Relaxed structures: Ga2AlPAs2

In Ga2AlPAs2, every As atom was replaced by N, Sb or Bi. Each began in the structure of Ga2AlPAs2, and the atoms and the lattice relaxed within its symmetry.

Ga2AlPAs2 (Imm2), relaxed in r2SCAN:
{"group": "Imm2", "cell": {"a": 3.961, "b": 3.962, "c": 16.789}, "sites": [["Al", "2b", 0, 0.5, 0.3371], ["As", "2a", 0, 0, 0.2519], ["As", "2a", 0, 0, 0.5815], ["Ga", "2b", 0, 0.5, 0.6666], ["Ga", "2b", 0, 0.5, 0.9964], ["P", "2a", 0, 0, 0.9165]]}

Ga2AlPSb2 (Imm2), relaxed in r2SCAN:
{"group": "Imm2", "cell": {"a": 4.181, "b": 4.189, "c": 17.735}, "sites": [["Al", "2a", 0, 0, 0.3452], ["Ga", "2a", 0, 0, 0.6664], ["Ga", "2a", 0, 0, 0.989], ["P", "2b", 0, 0.5, 0.9162], ["Sb", "2b", 0, 0.5, 0.2551], ["Sb", "2b", 0, 0.5, 0.578]]}

Ga2AlPSb2 (Imm2), relaxed in PBEsol:
{"group": "Imm2", "cell": {"a": 4.171, "b": 4.175, "c": 17.668}, "sites": [["Al", "2b", 0, 0.5, 0.3455], ["Ga", "2b", 0, 0.5, 0.6664], ["Ga", "2b", 0, 0.5, 0.9888], ["P", "2a", 0, 0, 0.9164], ["Sb", "2a", 0, 0, 0.2551], ["Sb", "2a", 0, 0, 0.5778]]}

Ga2AlPBi2 (Imm2), relaxed in PBEsol:
{"group": "Imm2", "cell": {"a": 4.247, "b": 4.269, "c": 18.17}, "sites": [["Al", "2b", 0, 0.5, 0.3487], ["Bi", "2a", 0, 0, 0.2572], ["Bi", "2a", 0, 0, 0.5764], ["Ga", "2b", 0, 0.5, 0.6665], ["Ga", "2b", 0, 0.5, 0.9851], ["P", "2a", 0, 0, 0.9161]]}

Ga2AlPSb2 (Imm2), held on the lattice of Ga2AlPAs2, relaxed in r2SCAN:
{"group": "Imm2", "cell": {"a": 3.964, "b": 3.964, "c": 16.769}, "sites": [["Al", "2a", 0, 0, 0.3465], ["Ga", "2a", 0, 0, 0.6664], ["Ga", "2a", 0, 0, 0.9877], ["P", "2b", 0, 0.5, 0.9164], ["Sb", "2b", 0, 0.5, 0.2554], ["Sb", "2b", 0, 0.5, 0.5776]]}

Ga2AlPSb2 (Imm2), held on the lattice of Ga2AlPAs2, relaxed in PBEsol:
{"group": "Imm2", "cell": {"a": 3.96, "b": 3.96, "c": 16.734}, "sites": [["Al", "2b", 0, 0.5, 0.6533], ["Ga", "2b", 0, 0.5, 0.0125], ["Ga", "2b", 0, 0.5, 0.3336], ["P", "2a", 0, 0, 0.5835], ["Sb", "2a", 0, 0, 0.2445], ["Sb", "2a", 0, 0, 0.9226]]}
